Relaxed structures: PbZrO3

In PbZrO3, every Zr atom was replaced by Ti or Sn. Each began in the structure of PbZrO3, and the atoms and the lattice relaxed within its symmetry.

PbZrO3 (Amm2), unstable to distortion according to a learned potential, relaxed in LDA (CP2K):
{"group": "Amm2", "cell": {"a": 4.076, "b": 5.819, "c": 5.935}, "sites": [["O", "2a", 0, 0, 0.5606], ["O", "4e", 0.5, 0.2324, 0.7959], ["Pb", "2a", 0, 0, 0.9477], ["Zr", "2b", 0.5, 0, 0.5068]]}

PbSnO3 (Amm2), unstable to distortion according to a learned potential, relaxed in r2SCAN (VASP):
{"group": "Amm2", "cell": {"a": 4.085, "b": 5.794, "c": 5.842}, "sites": [["O", "2a", 0, 0, 0.5503], ["O", "4e", 0.5, 0.2331, 0.7897], ["Pb", "2a", 0, 0, 0.9639], ["Sn", "2b", 0.5, 0, 0.5134]]}

PbTiO3 (Amm2), held on the lattice of PbZrO3, relaxed in r2SCAN (VASP):
{"group": "Amm2", "cell": {"a": 4.138, "b": 5.896, "c": 6.022}, "sites": [["O", "2a", 0, 0, 0.5556], ["O", "4e", 0.5, 0.2464, 0.3101], ["Pb", "2a", 0, 0, 0.9413], ["Ti", "2b", 0.5, 0, 0.4898]]}

PbTiO3 (Amm2), held on the lattice of PbZrO3, relaxed in LDA (CP2K):
{"group": "Amm2", "cell": {"a": 4.076, "b": 5.82, "c": 5.936}, "sites": [["O", "2a", 0, 0, 0.5569], ["O", "4e", 0.5, 0.248, 0.3098], ["Pb", "2a", 0, 0, 0.9394], ["Ti", "2b", 0.5, 0, 0.4911]]}
